Relaxed structures: ZrPdSn

Films of ZrPdSn with (110) faces were cut to different thicknesses. Each has the bulk's composition, and bare surfaces. The in-plane lattice was held at the bulk's, and all atoms relaxed.

The (110) surface of ZrPdSn (F-43m), 4.5 Å film, relaxed in PBEsol (Quantum ESPRESSO):
6
Lattice="6.3068 0 0 0 4.4596 0 0 0 15.231" pbc="T T F"
Sn 3.231 2.23 6.368
Pd 1.53 0 6.479
Zr 6.276 2.23 6.788
Zr 3.122 0 8.443
Pd 4.683 2.23 8.752
Sn 0.078 0 8.863

The (110) surface of ZrPdSn (F-43m), 6.7 Å film, relaxed in PBEsol (Quantum ESPRESSO):
9
Lattice="6.3068 0 0 0 4.4596 0 0 0 17.462" pbc="T T F"
Sn 3.219 2.23 6.369
Pd 1.539 0 6.601
Zr 0.004 2.23 6.574
Zr 3.108 0 8.731
Sn 6.249 0 8.731
Pd 4.768 2.23 8.731
Pd 1.539 0 10.861
Zr 0.004 2.23 10.888
Sn 3.219 2.23 11.093

The (110) surface of ZrPdSn (F-43m), 8.9 Å film, relaxed in PBEsol (Quantum ESPRESSO):
12
Lattice="6.3068 0 0 0 4.4596 0 0 0 19.693" pbc="T T F"
Sn 3.238 2.23 6.347
Pd 1.543 0 6.598
Zr 6.293 2.23 6.629
Zr 3.132 0 8.663
Sn 6.279 0 8.764
Pd 4.742 2.23 8.75
Pd 1.588 0 10.943
Sn 3.126 2.23 10.929
Zr 6.286 2.23 11.03
Zr 3.14 0 13.064
Pd 4.696 2.23 13.095
Sn 0.085 0 13.346

The (110) surface of ZrPdSn (F-43m), 11.2 Å film, relaxed in PBEsol (Quantum ESPRESSO):
15
Lattice="6.3068 0 0 0 4.4596 0 0 0 21.924" pbc="T T F"
Sn 3.233 2.23 6.346
Pd 1.548 0 6.6
Zr 6.298 2.23 6.598
Zr 3.126 0 8.696
Pd 4.747 2.23 8.735
Sn 6.276 0 8.751
Pd 1.562 0 10.962
Zr 0.011 2.23 10.962
Sn 3.154 2.23 10.962
Zr 3.126 0 13.228
Sn 6.276 0 13.173
Pd 4.747 2.23 13.189
Pd 1.548 0 15.324
Zr 6.298 2.23 15.326
Sn 3.233 2.23 15.578
